Relaxed structures: Mg2La3Ag

In Mg2La3Ag, one La atom in 12 (next to 4 Ag, 6 La and 4 Mg) was replaced by Y, Zr or Hf. All runs used one cell of 24 atoms, in which the atoms and the lattice relaxed.

Mg2La3Ag (C2/m), relaxed in r2SCAN:
{"group": "C2/m", "cell": {"a": 5.568, "b": 16.671, "c": 3.896, "beta": 90.01}, "sites": [["Ag", "2d", 0, 0.5, 0.5], ["La", "2a", 0, 0, 0], ["La", "4g", 0, 0.344, 0], ["Mg", "4h", 0, 0.1782, 0.5]]}

Mg2La3Ag (C2/m), relaxed in PBEsol:
{"group": "C2/m", "cell": {"a": 5.475, "b": 16.374, "c": 3.832, "beta": 90.02}, "sites": [["Ag", "2d", 0, 0.5, 0.5], ["La", "2a", 0, 0, 0], ["La", "4g", 0, 0.3438, 0], ["Mg", "4h", 0, 0.1773, 0.5]]}

Mg2La3Ag (C2/m), relaxed in HISS:
{"group": "C2/m", "cell": {"a": 5.593, "b": 16.739, "c": 3.937, "beta": 90.02}, "sites": [["Ag", "2d", 0, 0.5, 0.5], ["La", "2a", 0, 0, 0], ["La", "4g", 0, 0.3407, 0], ["Mg", "4h", 0, 0.1765, 0.5]]}

Mg2La3Ag (C2/m), relaxed in HSE06:
{"group": "C2/m", "cell": {"a": 5.574, "b": 16.679, "c": 3.92, "beta": 90.01}, "sites": [["Ag", "2d", 0, 0.5, 0.5], ["La", "2a", 0, 0, 0], ["La", "4g", 0, 0.3409, 0], ["Mg", "4h", 0, 0.1765, 0.5]]}

Y substituting for La (next to 4 Ag, 6 La and 4 Mg) in Mg2La3Ag (C2/m), 1 in 12, relaxed in r2SCAN:
{"group": "C2/m", "cell": {"a": 9.557, "b": 16.541, "c": 9.557, "beta": 108.95}, "sites": [["Ag", "4i", 0.1181, 0, 0.3556], ["Ag", "4i", 0.1425, 0.5, 0.8843], ["La", "2d", 0, 0.5, 0.5], ["La", "4g", 0, 0.3445, 0], ["La", "4h", 0, 0.1538, 0.5], ["La", "4i", 0.2482, 0.5, 0.2518], ["La", "8j", 0.2476, 0.3422, 0.7515], ["Mg", "8j", 0.1212, 0.1739, 0.8762], ["Mg", "8j", 0.1257, 0.3208, 0.3768], ["Y", "2a", 0, 0, 0]]}

Y substituting for La (next to 4 Ag, 6 La and 4 Mg) in Mg2La3Ag (C2/m), 1 in 12, relaxed in PBEsol:
{"group": "C2/m", "cell": {"a": 9.402, "b": 16.249, "c": 9.409, "beta": 109.08}, "sites": [["Ag", "4i", 0.1176, 0, 0.3542], ["Ag", "4i", 0.1433, 0.5, 0.8854], ["La", "2d", 0, 0.5, 0.5], ["La", "4g", 0, 0.3438, 0], ["La", "4h", 0, 0.1534, 0.5], ["La", "4i", 0.2467, 0.5, 0.2531], ["La", "8j", 0.2472, 0.3418, 0.7514], ["Mg", "8j", 0.1216, 0.1728, 0.8757], ["Mg", "8j", 0.1256, 0.3214, 0.377], ["Y", "2a", 0, 0, 0]]}

Y substituting for La (next to 4 Ag, 6 La and 4 Mg) in Mg2La3Ag (C2/m), 1 in 12, relaxed in HISS:
{"group": "C2/m", "cell": {"a": 9.64, "b": 16.616, "c": 9.64, "beta": 109.33}, "sites": [["Ag", "4i", 0.1207, 0, 0.3632], ["Ag", "4i", 0.1362, 0.5, 0.8799], ["La", "2d", 0, 0.5, 0.5], ["La", "4g", 0, 0.3417, 0], ["La", "4h", 0, 0.1591, 0.5], ["La", "4i", 0.2494, 0, 0.7497], ["La", "8j", 0.2499, 0.3403, 0.7521], ["Mg", "8j", 0.1223, 0.1736, 0.8762], ["Mg", "8j", 0.1254, 0.3232, 0.3759], ["Y", "2a", 0, 0, 0]]}

Y substituting for La (next to 4 Ag, 6 La and 4 Mg) in Mg2La3Ag (C2/m), 1 in 12, relaxed in HSE06:
{"group": "C2/m", "cell": {"a": 9.602, "b": 16.561, "c": 9.6, "beta": 109.32}, "sites": [["Ag", "4i", 0.1202, 0, 0.362], ["Ag", "4i", 0.1373, 0.5, 0.8808], ["La", "2d", 0, 0.5, 0.5], ["La", "4g", 0, 0.3415, 0], ["La", "4h", 0, 0.1586, 0.5], ["La", "4i", 0.2498, 0, 0.7493], ["La", "8j", 0.2496, 0.3403, 0.752], ["Mg", "8j", 0.1223, 0.1735, 0.8761], ["Mg", "8j", 0.1254, 0.3231, 0.376], ["Y", "2a", 0, 0, 0]]}

Zr substituting for La (next to 4 Ag, 6 La and 4 Mg) in Mg2La3Ag (C2/m), 1 in 12, relaxed in r2SCAN:
{"group": "C2/m", "cell": {"a": 9.517, "b": 16.311, "c": 9.557, "beta": 108.76}, "sites": [["Ag", "4i", 0.1026, 0, 0.3221], ["Ag", "4i", 0.1721, 0.5, 0.9053], ["La", "2d", 0, 0.5, 0.5], ["La", "4g", 0, 0.3433, 0], ["La", "4h", 0, 0.1462, 0.5], ["La", "4i", 0.2374, 0.5, 0.256], ["La", "8j", 0.2411, 0.3381, 0.7541], ["Mg", "8j", 0.1132, 0.1628, 0.8772], ["Mg", "8j", 0.1271, 0.3183, 0.3822], ["Zr", "2a", 0, 0, 0]]}

Zr substituting for La (next to 4 Ag, 6 La and 4 Mg) in Mg2La3Ag (C2/m), 1 in 12, relaxed in PBEsol:
{"group": "C2/m", "cell": {"a": 9.374, "b": 16.025, "c": 9.414, "beta": 109.12}, "sites": [["Ag", "4i", 0.104, 0, 0.3251], ["Ag", "4i", 0.1695, 0.5, 0.9041], ["La", "2d", 0, 0.5, 0.5], ["La", "4g", 0, 0.3431, 0], ["La", "4h", 0, 0.1469, 0.5], ["La", "4i", 0.2377, 0.5, 0.2578], ["La", "8j", 0.2423, 0.3385, 0.7539], ["Mg", "8j", 0.1151, 0.1631, 0.8766], ["Mg", "8j", 0.1264, 0.3192, 0.3815], ["Zr", "2a", 0, 0, 0]]}

Zr substituting for La (next to 4 Ag, 6 La and 4 Mg) in Mg2La3Ag (C2/m), 1 in 12, relaxed in HISS:
{"group": "C2/m", "cell": {"a": 9.583, "b": 16.433, "c": 9.603, "beta": 109.0}, "sites": [["Ag", "4i", 0.1077, 0, 0.3269], ["Ag", "4i", 0.1688, 0.5, 0.896], ["La", "2d", 0, 0.5, 0.5], ["La", "4g", 0, 0.3417, 0], ["La", "4h", 0, 0.1518, 0.5], ["La", "4i", 0.2428, 0.5, 0.2506], ["La", "8j", 0.2434, 0.3353, 0.7539], ["Mg", "8j", 0.1133, 0.1632, 0.8788], ["Mg", "8j", 0.1266, 0.3208, 0.3807], ["Zr", "2a", 0, 0, 0]]}

Zr substituting for La (next to 4 Ag, 6 La and 4 Mg) in Mg2La3Ag (C2/m), 1 in 12, relaxed in HSE06:
{"group": "C2/m", "cell": {"a": 9.549, "b": 16.379, "c": 9.572, "beta": 109.01}, "sites": [["Ag", "4i", 0.1062, 0, 0.3267], ["Ag", "4i", 0.1686, 0.5, 0.8975], ["La", "2d", 0, 0.5, 0.5], ["La", "4g", 0, 0.3412, 0], ["La", "4h", 0, 0.1518, 0.5], ["La", "4i", 0.2428, 0.5, 0.2514], ["La", "8j", 0.2435, 0.3358, 0.7536], ["Mg", "8j", 0.1141, 0.1634, 0.8784], ["Mg", "8j", 0.1266, 0.3209, 0.3805], ["Zr", "2a", 0, 0, 0]]}

Hf substituting for La (next to 4 Ag, 6 La and 4 Mg) in Mg2La3Ag (C2/m), 1 in 12, relaxed in r2SCAN:
{"group": "C2/m", "cell": {"a": 9.522, "b": 16.278, "c": 9.559, "beta": 108.83}, "sites": [["Ag", "4i", 0.1002, 0, 0.3172], ["Ag", "4i", 0.178, 0.5, 0.9081], ["Hf", "2a", 0, 0, 0], ["La", "2d", 0, 0.5, 0.5], ["La", "4g", 0, 0.3438, 0], ["La", "4h", 0, 0.1463, 0.5], ["La", "4i", 0.2385, 0.5, 0.2564], ["La", "8j", 0.2413, 0.3382, 0.7548], ["Mg", "8j", 0.1126, 0.1622, 0.8774], ["Mg", "8j", 0.1271, 0.3184, 0.3824]]}

Hf substituting for La (next to 4 Ag, 6 La and 4 Mg) in Mg2La3Ag (C2/m), 1 in 12, relaxed in PBEsol:
{"group": "C2/m", "cell": {"a": 9.374, "b": 16.006, "c": 9.414, "beta": 109.16}, "sites": [["Ag", "4i", 0.1015, 0, 0.3207], ["Ag", "4i", 0.1746, 0.5, 0.9068], ["Hf", "2a", 0, 0, 0], ["La", "2d", 0, 0.5, 0.5], ["La", "4g", 0, 0.3436, 0], ["La", "4h", 0, 0.147, 0.5], ["La", "4i", 0.2386, 0.5, 0.2583], ["La", "8j", 0.2425, 0.3386, 0.7545], ["Mg", "8j", 0.1147, 0.1628, 0.8768], ["Mg", "8j", 0.1264, 0.3193, 0.3816]]}

Hf substituting for La (next to 4 Ag, 6 La and 4 Mg) in Mg2La3Ag (C2/m), 1 in 12, relaxed in HISS:
{"group": "C2/m", "cell": {"a": 9.589, "b": 16.416, "c": 9.606, "beta": 109.12}, "sites": [["Ag", "4i", 0.1074, 0, 0.3243], ["Ag", "4i", 0.1727, 0.5, 0.8965], ["Hf", "2a", 0, 0, 0], ["La", "2d", 0, 0.5, 0.5], ["La", "4g", 0, 0.3424, 0], ["La", "4h", 0, 0.1531, 0.5], ["La", "4i", 0.2456, 0.5, 0.2501], ["La", "8j", 0.2445, 0.3359, 0.7548], ["Mg", "8j", 0.1135, 0.1637, 0.8787], ["Mg", "8j", 0.1266, 0.3212, 0.3803]]}

Hf substituting for La (next to 4 Ag, 6 La and 4 Mg) in Mg2La3Ag (C2/m), 1 in 12, relaxed in HSE06:
{"group": "C2/m", "cell": {"a": 9.555, "b": 16.365, "c": 9.572, "beta": 109.1}, "sites": [["Ag", "4i", 0.1056, 0, 0.3239], ["Ag", "4i", 0.173, 0.5, 0.8985], ["Hf", "2a", 0, 0, 0], ["La", "2d", 0, 0.5, 0.5], ["La", "4g", 0, 0.342, 0], ["La", "4h", 0, 0.153, 0.5], ["La", "4i", 0.2456, 0.5, 0.251], ["La", "8j", 0.2444, 0.3362, 0.7543], ["Mg", "8j", 0.1141, 0.1637, 0.8785], ["Mg", "8j", 0.1265, 0.3213, 0.38]]}
